Relaxed structures: SiC

In SiC, one C atom in 20 (site 1 of 5) was replaced by B, N or P. All runs used one cell of 40 atoms, in which the atoms and the lattice relaxed.

B substituting for C (site 1 of 5) in SiC (R3m), 1 in 20, relaxed in PBE (VASP):
{"group": "R3m", "cell": {"a": 6.201, "c": 38.233}, "sites": [["B", "3a", 0, 0, 0.8676], ["C", "3a", 0, 0, 0.0002], ["C", "3a", 0, 0, 0.1334], ["C", "3a", 0, 0, 0.3992], ["C", "3a", 0, 0, 0.6], ["C", "9b", 0.0009, 0.5004, 0.8668], ["C", "9b", 0.003, 0.5015, 0.1326], ["C", "9b", 0.1668, 0.3336, 0.7332], ["C", "9b", 0.1672, 0.3344, 0.3337], ["C", "9b", 0.1681, 0.3362, 0.9342], ["Si", "3a", 0, 0, 0.05], ["Si", "3a", 0, 0, 0.1832], ["Si", "3a", 0, 0, 0.4487], ["Si", "3a", 0, 0, 0.6501], ["Si", "3a", 0, 0, 0.9183], ["Si", "9b", 0.0005, 0.5002, 0.9169], ["Si", "9b", 0.0064, 0.5032, 0.1822], ["Si", "9b", 0.1669, 0.3337, 0.7831], ["Si", "9b", 0.167, 0.3341, 0.3833], ["Si", "9b", 0.1674, 0.3347, 0.9838]]}

N substituting for C (site 1 of 5) in SiC (R3m), 1 in 20, relaxed in PBE (VASP):
{"group": "R3m", "cell": {"a": 6.181, "c": 37.867}, "sites": [["C", "3a", 0, 0, 0.0998], ["C", "3a", 0, 0, 0.5], ["C", "3a", 0, 0, 0.6335], ["C", "3a", 0, 0, 0.9003], ["C", "9b", 0.0001, 0.5, 0.8999], ["C", "9b", 0.0004, 0.5002, 0.4999], ["C", "9b", 0.0013, 0.5007, 0.3668], ["C", "9b", 0.0014, 0.5007, 0.0994], ["C", "9b", 0.1679, 0.3357, 0.967], ["N", "3a", 0, 0, 0.3666], ["Si", "3a", 0, 0, 0.1499], ["Si", "3a", 0, 0, 0.4168], ["Si", "3a", 0, 0, 0.5502], ["Si", "3a", 0, 0, 0.6834], ["Si", "3a", 0, 0, 0.9509], ["Si", "9b", 0.0001, 0.5001, 0.4165], ["Si", "9b", 0.0004, 0.5002, 0.5502], ["Si", "9b", 0.0007, 0.5003, 0.1499], ["Si", "9b", 0.0083, 0.5042, 0.683], ["Si", "9b", 0.1667, 0.3334, 0.2835]]}

P substituting for C (site 1 of 5) in SiC (R3m), 1 in 20, relaxed in PBE (VASP):
{"group": "R3m", "cell": {"a": 6.248, "c": 38.341}, "sites": [["C", "3a", 0, 0, 0.1012], ["C", "3a", 0, 0, 0.3666], ["C", "3a", 0, 0, 0.4998], ["C", "3a", 0, 0, 0.9], ["C", "9b", 0.0007, 0.5004, 0.1002], ["C", "9b", 0.0016, 0.5008, 0.4995], ["C", "9b", 0.0044, 0.5022, 0.8987], ["C", "9b", 0.1681, 0.3361, 0.7016], ["C", "9b", 0.1689, 0.3377, 0.9663], ["P", "3a", 0, 0, 0.6338], ["Si", "3a", 0, 0, 0.0517], ["Si", "3a", 0, 0, 0.3166], ["Si", "3a", 0, 0, 0.4498], ["Si", "3a", 0, 0, 0.5769], ["Si", "3a", 0, 0, 0.8499], ["Si", "9b", 0.0003, 0.5002, 0.0503], ["Si", "9b", 0.001, 0.5005, 0.4498], ["Si", "9b", 0.0028, 0.5014, 0.8489], ["Si", "9b", 0.1668, 0.3337, 0.9164], ["Si", "9b", 0.1884, 0.3767, 0.6528]]}
